Magnetic moments of Ba2MnSeO6 (R-3m)

The starting structure is that of Ba2NiTeO6 (R-3m), with Ni replaced by Mn, and Te replaced by Se.

VASP relaxed the atoms and the lattice in PBE+U, with PBE PAW potentials (O, Mn_pv, Se, Ba_sv_GW), a 520 eV cutoff, Gaussian smearing of 0.05 eV, U = 3.9 eV on Mn d and 5×5×5 k-points along the computed cell's own vectors. r2SCAN was run once at that geometry, with no U, from the same starting spins. The spins are collinear and spin–orbit coupling is left out, so no moment has an orbital part. An atom's moment is the part within a sphere round it, so the atoms' moments needn't add up to the cell's. In a test, such moments on V to Ni lay typically 0.2 to 0.4 μB from measured ordered moments. In a test, a search of spin orders like the one below ended with antiparallel spins for three in four known antiferromagnets, and with parallel ones for seven in eight ferromagnets.

Computing times, on virtual CPUs of a shared server
Method | k-points | Work | Runs | Total CPU time
PBE+U (VASP) | 5×5×5 | 1 cell of 20 atoms, relaxed | 6 | 3.2 h
r2SCAN (VASP) | 5×5×5 | 1 cell of 20 atoms, fixed geometry | 1 | 57 min
A total includes any relaxation, mostly from another method's geometry, and further runs for band edges, spin states, other properties or references, whose cells and meshes can differ.

The PBE+U formation energy is against the pure elements, each relaxed by the same method but with no U on Mn. It includes the fitted corrections of Wang et al. (2021) that the Materials Project uses: −0.687 eV for each O and −1.668 eV for each Mn. In a test on known compounds, such values lay typically 0.05 eV per atom from measured enthalpies, and over 0.18 in one case of ten. It doesn't show whether the crystal is stable against other compounds.

The crystal is trigonal (R-3m). Its 20-atom cell in extended XYZ format, in Å:
20
Lattice="-5.8069 0 0 2.9035 -5.0289 0 2.9035 1.6763 9.6386" pbc="T T T"
O -2.903 -3.503 1.074
O -4.485 -0.763 1.074
O -1.322 -0.763 1.074
O 1.322 -2.59 8.564
O 2.903 0.15 8.564
O 4.485 -2.59 8.564
O 2.903 -3.17 5.911
O 1.609 -0.929 5.911
O -1.609 -2.423 3.727
O -2.903 -0.182 3.727
O 1.609 -2.423 3.727
O -1.609 -0.929 5.911
Mn -2.903 -1.676 2.084
Mn 2.903 -1.676 7.554
Se 2.903 -1.676 4.819
Se 0 0 0
Ba 0 -3.353 1.366
Ba 0 0 8.272
Ba 0 -3.353 5.924
Ba 0 0 3.715

Spin moments in μB, in the same order of atoms:
PBE+U: 0.01 0.01 0.01 −0.01 −0.01 −0.01 −0.02 −0.02 0.02 0.02 0.02 −0.02 4.50 −4.50 0.00 0.00 0.00 0.00 0.00 0.00
r2SCAN: 0.02 0.02 0.02 −0.02 −0.02 −0.02 −0.02 −0.02 0.02 0.02 0.02 −0.02 4.35 −4.35 0.00 0.00 0.00 0.00 0.00 0.00

Net spin moment of the 20-atom cell: PBE+U gives 0.00 μB, r2SCAN gives 0.00 μB
Formation energy: PBE+U gives −2.265 eV/atom
Volume: PBE+U gives 14.07 Å³ per atom

In PBE+U the state given has antiparallel spins that cancel, and a gap at the computed k-points. Its spins started with sizes of 5 μB on Mn. The crystal was first relaxed from a start with parallel spins, and one other pattern of signs was then tried at that geometry. That lay 35 meV per atom of Mn below the first state, so it was relaxed in its turn and is the one given. The first had parallel spins, with a net moment of 10.00 μB for this cell. An order that wasn't tried may lie lower. The relaxation kept the symmetry of the atoms and their starting spins. Any distortions of under 0.02 Å were then averaged out.